Relaxed structures from a DFT study of P on O's site in ZrO2 (Pca21)

They can include metastable forms and reference structures, such as a clean host or a free molecule. Learned potentials proposed many of the starting structures, and made any amorphous part.

A periodic cell (O63PZr32, charge +4, net moment 1 μB), relaxed in DD-RSH-CAM:
96
Lattice="10.5722 0 0 5.2861 -10.1442 0 5.2861 0 -10.1948" pbc="T T T"
O 11.915 -5.261 -8.957
O 9.197 -4.744 -8.979
O 6.634 -0.164 -9.005
O 14.681 -9.996 -8.95
O 19.931 -9.932 -8.916
O 17.244 -5.238 -8.924
O 14.601 -5.007 -8.915
O 12.011 -0.166 -8.928
O 8.614 -7.279 -8.451
O 16.479 -7.924 -8.394
O 5.966 -2.868 -8.4
O 11.287 -2.903 -8.401
O 13.926 -2.23 -8.428
O 8.584 -2.072 -8.332
O 13.551 -7.215 -8.107
Zr 13.155 -9.413 -7.676
Zr 10.021 -6.1 -7.689
Zr 13.088 -3.894 -7.68
Zr 7.694 -3.794 -7.673
Zr 18.29 -8.981 -7.625
Zr 15.782 -6.201 -7.562
Zr 5.064 -1.189 -7.648
Zr 10.469 -1.241 -7.631
P 12.188 -7.1 -7.284
O 12.145 -5.624 -6.514
O 9.096 -9.998 -6.377
O 6.557 -5.227 -6.371
O 6.489 -0.19 -6.399
O 11.787 -0.19 -6.376
O 14.471 -10.043 -6.306
O 9.172 -4.851 -6.349
O 14.545 -4.831 -6.341
O 12.56 -7.911 -5.972
O 7.201 -7.927 -5.856
O 9.843 -7.302 -5.912
O 12.464 -2.993 -5.884
O 7.203 -2.849 -5.853
O 4.546 -2.191 -5.855
O 15.177 -7.266 -5.803
O 9.879 -2.218 -5.827
Zr 10.646 -9.008 -5.084
Zr 16.046 -8.97 -5.065
Zr 5.493 -3.843 -5.093
Zr 13.363 -1.245 -5.102
Zr 8.096 -6.279 -5.039
Zr 10.713 -3.799 -4.96
Zr 8.107 -1.235 -5.033
Zr 13.596 -6.153 -4.941
O 12.08 -5.178 -3.864
O 6.717 -0.151 -3.858
O 9.363 -10.005 -3.839
O 14.651 -9.982 -3.799
O 6.772 -5.232 -3.817
O 9.416 -4.96 -3.798
O 14.746 -4.909 -3.777
O 12.031 -0.165 -3.841
O 11.311 -7.917 -3.396
O 6.028 -7.959 -3.256
O 8.666 -7.322 -3.297
O 13.98 -7.29 -3.26
O 6.039 -2.838 -3.308
O 11.313 -2.833 -3.295
O 8.695 -2.258 -3.331
O 3.368 -2.234 -3.322
Zr 13.017 -8.961 -2.575
Zr 5.123 -1.204 -2.551
Zr 10.396 -1.187 -2.555
Zr 7.768 -8.982 -2.538
Zr 5.159 -6.305 -2.484
Zr 10.42 -6.305 -2.53
Zr 7.764 -3.883 -2.549
Zr 13.071 -3.869 -2.516
O 9.115 -9.995 -1.288
O 14.404 -9.976 -1.284
O 6.506 -5.247 -1.282
O 11.742 -5.233 -1.288
O 3.833 -4.941 -1.291
O 9.114 -4.897 -1.28
O 1.192 -0.188 -1.324
O 6.485 -0.168 -1.296
O 12.422 -7.904 -0.821
O 7.167 -2.861 -0.763
O 4.52 -2.234 -0.771
O 9.82 -2.206 -0.764
O 4.551 -7.284 -0.677
O 9.762 -7.296 -0.724
O 1.888 -2.883 -0.741
O 7.134 -7.95 -0.646
Zr 5.359 -9.064 -0.133
Zr 8.027 -6.209 -0.083
Zr 13.291 -6.233 -0.064
Zr 2.8 -1.229 -0.058
Zr 10.732 -8.954 -0.019
Zr 5.437 -3.886 -0.017
Zr 10.683 -3.897 -0.001
Zr 8.06 -1.205 -0.014

A periodic cell (O63PZr32, charge +3), relaxed in DD-RSH-CAM:
96
Lattice="10.5722 0 0 5.2861 -10.1442 0 5.2861 0 -10.1948" pbc="T T T"
Zr 15.975 -3.926 -10.17
O 14.783 -10.06 -8.97
O 11.938 -5.229 -8.951
O 6.648 -0.262 -9.045
O 19.971 -9.928 -8.907
O 17.277 -5.24 -8.899
O 14.612 -5.05 -8.904
O 9.235 -4.688 -8.942
O 12.085 -0.128 -8.918
O 16.535 -7.898 -8.419
O 8.742 -7.233 -8.427
O 5.935 -2.893 -8.375
O 11.274 -2.877 -8.443
O 13.921 -2.233 -8.427
O 13.528 -7.387 -8.26
O 8.54 -2.007 -8.254
Zr 13.223 -9.587 -7.716
Zr 18.348 -8.916 -7.636
P 12.052 -7.533 -7.59
Zr 15.751 -6.229 -7.557
Zr 10.161 -5.912 -7.577
Zr 13.024 -3.886 -7.632
Zr 7.666 -3.778 -7.64
Zr 10.532 -1.253 -7.581
Zr 5.06 -1.203 -7.645
O 9.125 -9.966 -6.376
O 6.439 -5.192 -6.362
O 14.38 -4.892 -6.353
O 6.513 -0.238 -6.386
O 11.801 -0.118 -6.377
O 14.51 -10.06 -6.274
O 11.724 -5.135 -6.332
O 9.028 -4.835 -6.304
O 12.478 -7.855 -6.056
O 7.182 -7.88 -5.884
O 9.846 -7.286 -5.887
O 12.461 -2.784 -5.922
O 4.541 -2.203 -5.858
O 15.117 -7.28 -5.841
O 7.181 -2.855 -5.809
O 9.867 -2.246 -5.829
Zr 10.672 -8.985 -5.087
Zr 16.036 -8.946 -5.065
Zr 5.444 -3.84 -5.065
Zr 13.374 -1.186 -5.092
Zr 8.083 -6.282 -5.029
Zr 13.438 -6.175 -5.012
Zr 10.749 -3.849 -5.008
Zr 8.118 -1.256 -5.019
O 9.395 -9.978 -3.827
O 14.677 -9.992 -3.783
O 6.749 -5.234 -3.815
O 12.07 -5.211 -3.778
O 9.421 -4.947 -3.789
O 14.686 -4.919 -3.805
O 6.742 -0.145 -3.845
O 12.046 -0.141 -3.84
O 11.338 -7.901 -3.406
O 6.04 -7.932 -3.285
O 8.671 -7.308 -3.285
O 13.969 -7.315 -3.346
O 6.038 -2.848 -3.299
O 11.352 -2.841 -3.291
O 8.694 -2.26 -3.305
O 3.388 -2.223 -3.311
Zr 13.055 -8.962 -2.567
Zr 5.137 -1.192 -2.553
Zr 10.416 -1.216 -2.551
Zr 7.777 -8.968 -2.532
Zr 5.124 -6.299 -2.529
Zr 10.435 -6.286 -2.523
Zr 7.774 -3.905 -2.548
Zr 13.079 -3.873 -2.505
O 9.126 -10 -1.29
O 14.416 -9.994 -1.273
O 6.507 -5.271 -1.289
O 11.747 -5.241 -1.252
O 3.85 -4.954 -1.27
O 9.121 -4.906 -1.265
O 1.206 -0.197 -1.338
O 6.496 -0.169 -1.291
O 12.459 -7.896 -0.813
O 7.188 -2.866 -0.773
O 4.535 -2.249 -0.785
O 7.137 -7.967 -0.668
O 4.545 -7.325 -0.748
O 9.782 -7.314 -0.731
O 1.907 -2.902 -0.717
O 9.849 -2.224 -0.749
Zr 5.38 -9.077 -0.132
Zr 8.043 -6.235 -0.076
Zr 2.825 -1.255 -0.078
Zr 10.777 -8.957 -0.019
Zr 13.342 -6.244 -0.003
Zr 5.458 -3.892 -0.046
Zr 8.082 -1.215 -0.001

A periodic cell (O63PZr32, charge +2, net moment 1 μB), relaxed in DD-RSH-CAM:
96
Lattice="10.5722 0 0 5.2861 -10.1442 0 5.2861 0 -10.1948" pbc="T T T"
Zr 16.021 -8.965 -10.19
Zr 13.38 -6.279 -10.18
Zr 10.731 -3.882 -10.188
Zr 16.016 -3.891 -10.191
Zr 8.105 -1.199 -10.189
O 6.751 -0.055 -8.953
O 14.702 -10.006 -8.892
O 19.972 -9.88 -8.905
O 12.019 -5.258 -8.852
O 17.314 -5.274 -8.903
O 9.32 -4.91 -8.922
O 14.667 -4.925 -8.897
O 12.009 -0.22 -8.91
O 16.63 -7.915 -8.4
O 13.858 -7.344 -8.41
O 11.282 -2.918 -8.375
O 6.001 -2.839 -8.411
O 8.638 -2.204 -8.376
O 13.948 -2.171 -8.423
P 10.361 -8.308 -8.171
O 8.911 -7.476 -8.245
Zr 13.167 -9.06 -7.573
Zr 15.677 -6.261 -7.613
Zr 7.708 -3.86 -7.643
Zr 13.1 -3.837 -7.61
Zr 10.403 -1.255 -7.623
Zr 5.141 -1.191 -7.601
Zr 18.17 -9.063 -7.545
Zr 10.433 -5.884 -7.477
O 6.457 -5.242 -6.367
O 14.399 -4.929 -6.355
O 11.704 -0.144 -6.363
O 9.072 -10.026 -6.337
O 14.413 -10.016 -6.345
O 11.808 -5.119 -6.271
O 9.097 -4.817 -6.336
O 6.535 -0.241 -6.341
O 12.492 -7.921 -5.9
O 15.116 -7.315 -5.872
O 7.192 -2.878 -5.85
O 12.487 -2.793 -5.867
O 4.563 -2.248 -5.889
O 7.188 -7.929 -5.818
O 9.852 -2.201 -5.809
O 9.875 -7.125 -5.698
Zr 10.741 -8.905 -5.168
Zr 8.097 -6.264 -5.056
Zr 13.381 -6.265 -5.058
Zr 5.455 -3.887 -5.072
Zr 8.067 -1.226 -5.06
Zr 15.997 -8.945 -5.029
Zr 10.741 -3.814 -4.99
Zr 13.394 -1.206 -5.044
O 12.038 -0.152 -3.85
O 9.411 -9.961 -3.817
O 14.657 -10.003 -3.817
O 6.74 -5.244 -3.794
O 12.049 -5.217 -3.775
O 9.385 -4.895 -3.781
O 14.682 -4.92 -3.809
O 6.738 -0.149 -3.817
O 11.32 -7.911 -3.336
O 8.646 -7.273 -3.271
O 13.968 -7.308 -3.337
O 6.043 -2.845 -3.31
O 11.35 -2.843 -3.279
O 8.679 -2.256 -3.3
O 3.41 -2.22 -3.301
O 6.006 -7.97 -3.243
Zr 7.834 -8.982 -2.579
Zr 13.029 -8.944 -2.565
Zr 10.396 -1.218 -2.572
Zr 5.136 -6.262 -2.541
Zr 10.413 -6.278 -2.545
Zr 7.773 -3.91 -2.528
Zr 13.086 -3.874 -2.52
Zr 5.152 -1.176 -2.549
O 1.278 -0.277 -1.353
O 9.148 -9.981 -1.256
O 14.415 -10.017 -1.309
O 11.784 -5.258 -1.253
O 3.84 -4.918 -1.272
O 6.494 -0.158 -1.266
O 6.476 -5.239 -1.238
O 9.128 -4.915 -1.245
O 7.18 -7.938 -0.78
O 12.485 -7.923 -0.752
O 4.5 -7.292 -0.806
O 4.564 -2.228 -0.751
O 9.846 -2.224 -0.76
O 9.838 -7.301 -0.745
O 1.936 -2.897 -0.713
O 7.192 -2.859 -0.743
Zr 5.458 -9.009 -0.328
Zr 13.34 -6.222 -0.064
Zr 8.078 -1.225 -0.022

A periodic cell (O63PZr32, charge +1), relaxed in DD-RSH-CAM:
96
Lattice="10.5722 0 0 5.2861 -10.1442 0 5.2861 0 -10.1948" pbc="T T T"
Zr 16.054 -8.956 -10.182
Zr 13.365 -6.277 -10.176
Zr 18.615 -6.247 -10.183
O 6.811 -0.259 -8.984
O 12.204 -0.06 -8.954
O 14.772 -10.048 -8.896
O 11.961 -5.25 -8.889
O 17.234 -5.216 -8.942
O 14.605 -4.897 -8.904
O 9.301 -4.794 -8.934
O 9.687 -9.472 -8.703
O 11.359 -2.816 -8.48
O 16.525 -7.924 -8.371
O 13.839 -7.344 -8.405
O 5.988 -2.863 -8.389
O 8.67 -2.211 -8.361
O 13.987 -2.082 -8.435
O 8.486 -7.092 -8.311
P 10.791 -8.375 -8.018
Zr 7.699 -3.852 -7.652
Zr 13.197 -9.123 -7.633
Zr 18.291 -8.851 -7.58
Zr 15.651 -6.25 -7.621
Zr 10.274 -5.986 -7.556
Zr 13.058 -3.844 -7.645
Zr 5.199 -1.208 -7.579
Zr 10.461 -1.243 -7.583
O 9.127 -9.989 -6.361
O 6.434 -5.241 -6.378
O 11.744 -5.152 -6.357
O 14.364 -4.919 -6.368
O 11.761 -0.112 -6.399
O 14.46 -10.024 -6.307
O 9.068 -4.832 -6.336
O 6.599 -0.323 -6.308
O 12.545 -7.957 -5.852
O 15.136 -7.293 -5.851
O 12.475 -2.791 -5.922
O 4.571 -2.238 -5.888
O 7.193 -7.925 -5.782
O 7.204 -2.902 -5.828
O 9.865 -2.224 -5.824
O 9.843 -7.134 -5.656
Zr 10.784 -8.908 -5.18
Zr 16.007 -8.964 -5.054
Zr 13.372 -6.281 -5.081
Zr 5.443 -3.893 -5.08
Zr 8.088 -1.234 -5.051
Zr 13.392 -1.172 -5.107
Zr 8.083 -6.255 -5.048
Zr 10.744 -3.867 -5.032
O 12.044 -0.161 -3.879
O 9.404 -9.959 -3.842
O 14.671 -10.007 -3.77
O 6.715 -5.251 -3.806
O 12.042 -5.223 -3.817
O 9.376 -4.892 -3.787
O 14.669 -4.922 -3.817
O 6.745 -0.149 -3.807
O 11.319 -7.921 -3.321
O 13.954 -7.311 -3.324
O 6.035 -2.852 -3.325
O 11.336 -2.853 -3.305
O 8.667 -2.252 -3.275
O 3.39 -2.22 -3.338
O 6 -7.979 -3.238
O 8.628 -7.258 -3.239
Zr 7.832 -8.991 -2.6
Zr 7.768 -3.929 -2.556
Zr 5.139 -1.177 -2.581
Zr 10.408 -1.235 -2.55
Zr 13.043 -8.955 -2.541
Zr 5.112 -6.276 -2.549
Zr 10.408 -6.289 -2.539
Zr 13.082 -3.885 -2.539
O 1.261 -0.23 -1.377
O 9.15 -9.986 -1.27
O 6.475 -5.26 -1.265
O 11.758 -5.238 -1.285
O 3.835 -4.931 -1.273
O 6.482 -0.187 -1.275
O 14.411 -10.008 -1.202
O 9.115 -4.917 -1.249
O 7.221 -7.943 -0.784
O 12.477 -7.916 -0.764
O 4.527 -7.3 -0.783
O 7.191 -2.893 -0.786
O 4.576 -2.255 -0.804
O 9.844 -2.224 -0.758
O 9.851 -7.287 -0.725
O 1.922 -2.888 -0.742
Zr 5.519 -8.969 -0.288
Zr 8.031 -1.281 -0.051
Zr 5.433 -3.91 -0.029
Zr 10.719 -3.911 -0.009
Zr 2.858 -1.242 -0.012

A periodic cell (O63PZr32, net moment 1 μB), relaxed in DD-RSH-CAM:
96
Lattice="10.5722 0 0 5.2861 -10.1442 0 5.2861 0 -10.1948" pbc="T T T"
Zr 13.349 -6.298 -10.164
Zr 18.635 -6.261 -10.179
Zr 15.992 -3.907 -10.189
O 19.95 -9.991 -8.995
O 6.784 -0.237 -8.976
O 14.725 -10.027 -8.917
O 11.981 -5.223 -8.884
O 17.251 -5.232 -8.921
O 14.631 -4.935 -8.899
O 9.277 -4.767 -8.94
O 12.048 -0.157 -8.929
O 16.552 -7.942 -8.392
O 13.872 -7.346 -8.388
O 11.299 -2.875 -8.403
O 5.979 -2.85 -8.4
O 13.946 -2.207 -8.415
O 8.556 -7.172 -8.345
O 8.65 -2.178 -8.345
P 11 -8.099 -8.067
Zr 18.33 -8.921 -7.652
Zr 5.155 -1.135 -7.666
Zr 13.229 -9.13 -7.617
Zr 15.678 -6.264 -7.621
Zr 13.078 -3.857 -7.621
Zr 7.678 -3.826 -7.649
Zr 10.469 -1.225 -7.617
Zr 10.292 -5.868 -7.539
O 9.162 -9.957 -6.407
O 6.433 -5.225 -6.367
O 14.381 -4.924 -6.356
O 6.597 -0.285 -6.359
O 11.811 -0.14 -6.395
O 14.506 -10.026 -6.329
O 11.751 -5.147 -6.314
O 9.037 -4.804 -6.303
O 12.498 -2.805 -5.862
O 4.572 -2.209 -5.885
O 7.228 -7.93 -5.84
O 15.162 -7.292 -5.847
O 7.197 -2.879 -5.821
O 9.882 -2.209 -5.813
O 12.618 -8.011 -5.717
O 9.854 -7.128 -5.654
Zr 10.797 -8.883 -5.192
Zr 16.05 -8.963 -5.084
Zr 13.392 -6.276 -5.055
Zr 5.443 -3.864 -5.078
Zr 8.096 -1.216 -5.075
Zr 13.421 -1.165 -5.115
Zr 8.078 -6.265 -5.046
Zr 10.75 -3.835 -4.998
O 9.406 -9.95 -3.858
O 12.046 -0.16 -3.864
O 14.674 -9.99 -3.825
O 6.735 -5.227 -3.795
O 12.056 -5.222 -3.791
O 9.39 -4.891 -3.767
O 14.686 -4.916 -3.807
O 6.74 -0.159 -3.824
O 6.016 -7.952 -3.291
O 11.298 -7.923 -3.298
O 13.957 -7.284 -3.29
O 11.336 -2.855 -3.271
O 6.028 -2.845 -3.299
O 3.391 -2.213 -3.322
O 8.67 -2.247 -3.303
O 8.619 -7.257 -3.231
Zr 7.802 -8.976 -2.573
Zr 13.033 -8.946 -2.575
Zr 5.139 -1.162 -2.581
Zr 10.399 -1.208 -2.573
Zr 5.125 -6.277 -2.533
Zr 10.401 -6.279 -2.53
Zr 7.772 -3.901 -2.525
Zr 13.088 -3.883 -2.521
O 1.236 -0.237 -1.354
O 9.136 -9.986 -1.28
O 14.399 -10.014 -1.325
O 6.473 -5.254 -1.25
O 11.751 -5.242 -1.265
O 3.841 -4.933 -1.266
O 6.483 -0.167 -1.282
O 9.102 -4.926 -1.234
O 7.177 -7.96 -0.765
O 12.478 -7.931 -0.751
O 4.518 -7.321 -0.792
O 4.573 -2.232 -0.782
O 9.851 -2.225 -0.772
O 9.829 -7.297 -0.729
O 1.933 -2.898 -0.722
O 7.203 -2.87 -0.748
Zr 5.426 -9.034 -0.21
Zr 10.747 -8.962 -0.003
Zr 5.457 -3.874 -0.022
Zr 2.83 -1.229 -0.01
Zr 8.093 -1.198 -0.002

A periodic cell (O63PZr32, charge -1), relaxed in DD-RSH-CAM:
96
Lattice="10.5722 0 0 5.2861 -10.1442 0 5.2861 0 -10.1948" pbc="T T T"
Zr 16.04 -8.955 -10.19
Zr 13.354 -6.293 -10.166
Zr 18.626 -6.25 -10.176
Zr 15.984 -3.883 -10.18
O 19.887 -10.078 -9.049
O 6.799 -0.229 -8.977
O 14.722 -10.021 -8.93
O 11.992 -5.227 -8.893
O 17.245 -5.199 -8.929
O 14.642 -4.925 -8.902
O 9.299 -4.785 -8.943
O 12.04 -0.155 -8.926
O 16.562 -7.949 -8.392
O 13.945 -7.318 -8.405
O 8.473 -7.111 -8.352
O 11.303 -2.866 -8.408
O 5.995 -2.826 -8.396
O 8.661 -2.185 -8.361
O 13.946 -2.239 -8.424
P 10.958 -8.214 -7.964
Zr 18.378 -8.909 -7.664
Zr 5.162 -1.092 -7.671
Zr 13.242 -9.05 -7.619
Zr 15.7 -6.262 -7.634
Zr 13.08 -3.862 -7.633
Zr 7.702 -3.828 -7.649
Zr 10.467 -1.21 -7.629
Zr 10.311 -5.947 -7.549
O 9.125 -10.009 -6.395
O 6.45 -5.228 -6.369
O 14.395 -4.926 -6.362
O 11.813 -0.144 -6.397
O 14.514 -10.023 -6.336
O 11.763 -5.178 -6.32
O 9.064 -4.821 -6.319
O 6.61 -0.317 -6.338
O 15.17 -7.291 -5.854
O 12.498 -2.826 -5.861
O 4.576 -2.217 -5.877
O 7.25 -7.938 -5.841
O 7.217 -2.897 -5.814
O 9.884 -2.215 -5.823
O 12.643 -8.026 -5.667
O 9.865 -7.111 -5.6
Zr 10.796 -8.894 -5.208
Zr 16.055 -8.964 -5.102
Zr 8.082 -6.258 -5.051
Zr 13.399 -6.271 -5.055
Zr 5.451 -3.861 -5.088
Zr 8.103 -1.207 -5.089
Zr 13.408 -1.184 -5.111
Zr 10.745 -3.854 -5.028
O 9.397 -9.951 -3.862
O 12.039 -0.158 -3.859
O 14.676 -9.983 -3.835
O 6.734 -5.226 -3.793
O 12.052 -5.222 -3.794
O 9.386 -4.882 -3.769
O 14.687 -4.916 -3.813
O 6.737 -0.162 -3.82
O 6.011 -7.945 -3.3
O 11.291 -7.927 -3.28
O 13.955 -7.27 -3.268
O 6.019 -2.845 -3.3
O 11.326 -2.85 -3.291
O 3.384 -2.212 -3.313
O 8.662 -2.235 -3.3
O 8.604 -7.248 -3.215
Zr 7.784 -8.967 -2.562
Zr 13.03 -8.943 -2.582
Zr 5.133 -1.157 -2.587
Zr 10.395 -1.194 -2.568
Zr 5.125 -6.278 -2.529
Zr 10.393 -6.281 -2.534
Zr 7.768 -3.894 -2.527
Zr 13.072 -3.879 -2.521
O 9.13 -9.983 -1.287
O 14.393 -10.003 -1.334
O 6.461 -5.256 -1.252
O 11.736 -5.228 -1.268
O 3.834 -4.923 -1.275
O 1.219 -0.221 -1.338
O 6.476 -0.165 -1.281
O 9.091 -4.928 -1.238
O 7.177 -7.955 -0.753
O 12.485 -7.931 -0.751
O 4.531 -7.305 -0.754
O 7.197 -2.89 -0.756
O 4.576 -2.225 -0.782
O 9.842 -2.226 -0.789
O 9.837 -7.295 -0.732
O 1.927 -2.886 -0.733
Zr 5.411 -9.024 -0.141
Zr 5.45 -3.873 -0.015
Zr 2.827 -1.218 -0.011
Zr 8.075 -1.199 -0.014

A periodic cell (O63PZr32, charge +4, atomic moments summing to 0.7 μB), relaxed in r2SCAN:
96
Lattice="10.5722 0 0 5.2861 -10.1442 0 5.2861 0 -10.1948" pbc="T T T"
Zr 18.593 -6.214 -10.14
P 11.604 -7.14 -9.848
O 11.681 -5.616 -9.054
O 14.666 -9.972 -8.937
O 19.847 -10.012 -8.871
O 17.219 -5.256 -8.932
O 9.246 -4.823 -8.908
O 14.598 -4.81 -8.917
O 6.698 -0.215 -8.95
O 11.97 -0.22 -8.934
O 11.218 -7.928 -8.497
O 13.92 -7.272 -8.457
O 16.566 -7.959 -8.376
O 11.288 -3.018 -8.402
O 5.986 -2.885 -8.358
O 8.644 -2.164 -8.365
O 8.597 -7.244 -8.315
O 13.882 -2.183 -8.33
Zr 13.143 -9.008 -7.653
Zr 7.728 -3.854 -7.654
Zr 10.429 -1.239 -7.668
Zr 18.309 -8.98 -7.631
Zr 15.695 -6.268 -7.626
Zr 13.065 -3.834 -7.565
Zr 5.107 -1.221 -7.605
Zr 10.21 -6.151 -7.5
O 14.461 -9.974 -6.399
O 9.169 -9.946 -6.367
O 6.492 -5.275 -6.375
O 11.762 -5.231 -6.408
O 14.42 -4.92 -6.368
O 6.535 -0.182 -6.415
O 11.791 -0.201 -6.394
O 9.089 -4.862 -6.331
O 12.493 -7.939 -5.926
O 7.219 -7.998 -5.759
O 9.834 -7.257 -5.77
O 15.145 -7.284 -5.827
O 7.206 -2.882 -5.813
O 12.511 -2.882 -5.817
O 4.565 -2.203 -5.829
O 9.878 -2.193 -5.829
Zr 10.767 -8.975 -5.141
Zr 16.012 -8.986 -5.108
Zr 8.052 -6.287 -5.059
Zr 13.371 -6.28 -5.111
Zr 5.447 -3.895 -5.119
Zr 10.725 -3.876 -5.082
Zr 8.095 -1.195 -5.122
Zr 13.385 -1.18 -5.129
O 9.352 -9.95 -3.855
O 6.695 -0.201 -3.858
O 11.98 -0.221 -3.876
O 14.631 -9.962 -3.848
O 6.679 -5.269 -3.844
O 12.019 -5.255 -3.85
O 9.347 -4.91 -3.848
O 14.64 -4.874 -3.839
O 11.322 -7.939 -3.338
O 6.012 -2.896 -3.268
O 3.359 -2.171 -3.273
O 8.667 -2.197 -3.28
O 6.037 -7.992 -3.161
O 13.985 -7.268 -3.25
O 8.626 -7.236 -3.171
O 11.3 -2.919 -3.248
Zr 7.84 -9.051 -2.693
Zr 13.043 -8.964 -2.599
Zr 5.174 -6.221 -2.641
Zr 10.486 -6.226 -2.627
Zr 7.778 -3.893 -2.598
Zr 13.103 -3.905 -2.566
Zr 5.144 -1.193 -2.588
Zr 10.416 -1.216 -2.625
O 9.333 -4.7 -1.352
O 1.331 -0.177 -1.357
O 14.393 -9.99 -1.337
O 9.166 -9.887 -1.278
O 6.624 -5.308 -1.319
O 11.855 -5.268 -1.288
O 3.927 -4.986 -1.277
O 6.511 -0.2 -1.29
O 9.913 -7.249 -0.778
O 12.61 -7.967 -0.716
O 7.253 -2.96 -0.707
O 2.001 -2.896 -0.718
O 4.608 -2.191 -0.747
O 9.961 -2.021 -0.629
O 4.912 -7.214 -0.455
Zr 8.459 -6.065 -0.078
Zr 5.424 -3.902 -0.054
Zr 5.326 -9.424 -0.05
Zr 10.783 -8.984 -0.005
Zr 10.817 -3.798 -0.038
Zr 2.872 -1.179 -0.021
Zr 8.029 -1.239 -0.008

A periodic cell (O63PZr32, charge +2, atomic moments summing to 0.7 μB), relaxed in r2SCAN:
96
Lattice="10.5722 0 0 5.2861 -10.1442 0 5.2861 0 -10.1948" pbc="T T T"
O 14.633 -4.984 -8.965
O 14.642 -9.944 -8.881
O 19.924 -9.904 -8.911
O 12.004 -5.372 -8.916
O 17.312 -5.243 -8.908
O 9.332 -4.821 -8.923
O 6.639 -0.194 -8.932
O 11.994 -0.18 -8.91
O 16.485 -7.913 -8.373
O 8.684 -7.273 -8.371
O 11.278 -2.943 -8.388
O 13.901 -2.195 -8.378
O 5.963 -2.908 -8.333
O 8.606 -2.112 -8.33
O 11.556 -7.778 -8.221
P 13.025 -6.913 -8.156
Zr 5.062 -1.201 -7.664
Zr 18.316 -8.961 -7.64
Zr 15.794 -6.161 -7.6
Zr 10.252 -6.145 -7.578
Zr 13.07 -3.89 -7.629
Zr 7.757 -3.829 -7.644
Zr 10.466 -1.229 -7.638
Zr 13.085 -9.343 -7.512
O 9.14 -9.941 -6.377
O 6.518 -5.238 -6.361
O 9.101 -4.886 -6.366
O 14.491 -4.806 -6.361
O 11.796 -0.176 -6.366
O 14.495 -10.061 -6.289
O 11.743 -5.216 -6.347
O 6.491 -0.296 -6.341
O 15.163 -7.262 -5.867
O 12.515 -2.861 -5.851
O 7.215 -7.94 -5.831
O 9.858 -7.251 -5.792
O 7.236 -2.911 -5.769
O 4.574 -2.159 -5.814
O 9.868 -2.234 -5.835
O 12.548 -8.122 -5.668
Zr 13.375 -6.299 -5.19
Zr 10.733 -8.965 -5.081
Zr 16.026 -8.958 -5.079
Zr 8.069 -6.261 -5.056
Zr 5.426 -3.855 -5.082
Zr 10.744 -3.875 -5.07
Zr 13.381 -1.176 -5.095
Zr 8.105 -1.247 -5.012
O 9.348 -4.882 -3.852
O 14.654 -9.965 -3.791
O 9.342 -9.938 -3.81
O 6.684 -5.25 -3.832
O 12.017 -5.282 -3.835
O 14.622 -4.895 -3.837
O 6.701 -0.208 -3.799
O 11.999 -0.185 -3.817
O 6.008 -7.946 -3.293
O 13.934 -7.268 -3.302
O 5.997 -2.86 -3.258
O 11.303 -2.888 -3.264
O 3.365 -2.187 -3.27
O 11.26 -7.977 -3.242
O 8.619 -7.205 -3.202
O 8.672 -2.185 -3.234
Zr 7.773 -8.958 -2.56
Zr 13.053 -8.949 -2.573
Zr 5.098 -6.258 -2.587
Zr 10.471 -6.227 -2.599
Zr 7.753 -3.867 -2.597
Zr 13.073 -3.901 -2.572
Zr 5.124 -1.153 -2.552
Zr 10.443 -1.183 -2.54
O 9.237 -4.77 -1.358
O 9.154 -9.944 -1.254
O 14.46 -9.928 -1.271
O 11.821 -5.264 -1.271
O 6.507 -5.219 -1.325
O 3.878 -4.88 -1.281
O 1.236 -0.18 -1.278
O 6.52 -0.189 -1.26
O 7.177 -7.955 -0.762
O 9.862 -7.247 -0.751
O 12.511 -7.952 -0.714
O 4.589 -7.248 -0.713
O 1.947 -2.88 -0.71
O 7.234 -2.887 -0.719
O 4.576 -2.174 -0.707
O 9.895 -2.14 -0.675
Zr 8.115 -6.208 -0.322
Zr 5.423 -8.984 -0.068
Zr 10.739 -8.947 -0.011
Zr 13.382 -6.245 -0.02
Zr 5.438 -3.855 -0.048
Zr 10.749 -3.88 -0.013
Zr 2.804 -1.177 -0.018
Zr 8.093 -1.172 -0.022
